Computed properties of MnCoB2 (Pmn21)

The starting structure is that of FeB (Pnma), with Fe replaced by equal parts of Mn and Co in one ordered arrangement.

Method
We optimised the atoms and lattice with plane-wave PBEsol in Quantum ESPRESSO, keeping the symmetry. For comparison we relaxed it with the machine-learned potential SevenNet-0.

Computing times, on virtual CPUs of a shared server
Method | k-points | One run
PBEsol (Quantum ESPRESSO) | 12×7×9 | 2.8 min on 8 CPUs
SevenNet-0 | n/a | under 1 s on 1 CPU
One run is the wall time to compute the 8-atom cell from scratch, at fixed geometry with those k-points, plus any analysis of its bands, orbitals and charges, which differs between methods.

The density of states is a broadened average over interpolated bands, and can be 20% or more from the value at the Fermi level itself. The formation energy's elemental references include antiferromagnetic fcc Mn. Bulk MnCoB2 was computed with parallel spins. At its relaxed geometry under PBEsol, one antiparallel start ends about 150 meV per magnetic atom higher, and no other order was tried.

Properties
Property | PBEsol | SevenNet-0
Formation energy (eV/atom) | −0.470 | −0.424
Spin moment per atom (μB) | 0.47 | n/a
Volume per atom (Å³) | 7.81 | 8.02
Bulk modulus (GPa) | n/a | 249
Density of states at E_F (states/eV per atom) | 0.51 | n/a

It has no band gap in PBEsol, and the states at the Fermi level are mainly Mn d and Co d.

Experiment
The measured saturation moment per atom is 0.4245 μB (Fries, 2017; on samples of about this composition whose sites are disordered; it includes the orbital moment), while PBEsol gives 0.47 μB.

Stability
At 0 K, SevenNet-0 finds no imaginary vibration in a supercell of 64 atoms.

Structure
The crystal is orthorhombic (Pmn21). Its primitive cell in fractional coordinates:
a, b, c = 3.01, 5.22, 3.974 Å; α, β, γ = 90°, 90°, 90°
B 0 0.7247 0.8792
B 0.5 0.7939 0.1204
B 0.5 0.2753 0.3792
B 0 0.2061 0.6204
Mn 0 0.5656 0.3761
Mn 0.5 0.4344 0.8761
Co 0.5 0.9204 0.6243
Co 0 0.0796 0.1243